Ni2AuAg3Pd6In3 (Cm)

This crystal was built from AuAgCu2In (R3m; itself made from Ag4In by substitution) by replacing Cu by Pd, then replacing 66.7% of the Au by Ni in an ordered pattern.

Method
VASP relaxed the cell in r2SCAN, with PBE PAW potentials (Ni, Pd, Ag, In_d, Au), a 450 eV cutoff, Gaussian smearing of 0.1 eV. A copy was also relaxed with PBEsol (VASP).

Computing times, on virtual CPUs of a shared Intel Xeon server
Method | k-points | One run
r2SCAN (VASP) | 7×7×3 | not given
PBEsol (VASP) | 7×7×3 | not given
PBEsol+DMFT (w2dynamics) | 8×8×4 | 36 min on 16 CPUs
One run is the wall time to compute the 15-atom cell from scratch, at fixed geometry with those k-points, plus any analysis of its bands, orbitals and charges, which differs between methods. DMFT's k-points and times are for primitive cells, which can have fewer atoms, and one run covers its bands and all the iterations of its loop.

In a related crystal, the density of states within 0.4 eV of E_F still moved on a denser k-mesh. r2SCAN tends to overstate a metal's moments. The density of states is a broadened average over interpolated bands, and can be 20% or more from the value at the Fermi level itself. The spins were started parallel, and another order may lie lower.

Structure
{"space_group": "Cm (No. 8)", "abc_angstrom": [5.112, 8.848, 11.182], "angles": [90, 98.81, 90], "sites": [["Pd", "2a", 0.9461, 0, 0.7862], ["Pd", "4b", 0.4202, 0.1743, 0.7858], ["Pd", "4b", 0.1464, 0.3255, 0.4168], ["Pd", "2a", 0.1241, 0, 0.4173], ["Ag", "2a", 0.7356, 0, 0.2123], ["Ag", "4b", 0.2382, 0.1656, 0.2118], ["In", "4b", 0.3278, 0.334, 0.9856], ["In", "2a", 0.3306, 0, 0.9879], ["Ni", "4b", 0.0317, 0.1669, 0.5979], ["Au", "2a", 0.5352, 0, 0.6006]]}

Stability
At 0 K, the machine-learned potential MACE-MPA-0 finds a vibration that is very soft or unstable. Its r2SCAN energy of mixing from AuAgPd2In and NiAgPd2In in the R3m structure is +8 meV/atom.

Properties
Property | r2SCAN | PBEsol
Formation energy (eV/atom) | −0.006 | 0.027
Spin moment per atom (μB) | 0.19 | 0.11
Volume per atom (Å³) | 16.66 | 16.00
Density of states within 0.4 eV of E_F (states/eV per atom) | 0.53 | 0.90

It has no band gap in r2SCAN, and the states at the Fermi level are mainly Pd d and Ni d. Dynamical mean-field theory (PBEsol+DMFT in w2dynamics; U = 8.5 eV and J = 0.93 eV on Ni d; U = 5.1 eV and J = 0.7 eV on Pd d) describes the paramagnet at 600 K. Such results depend on U and J. The paramagnet is a bad metal, in which d electrons of Ni scatter too strongly to form quasiparticles, so it has no mass enhancement. It has unscreened d moments of up to 0.9 μB.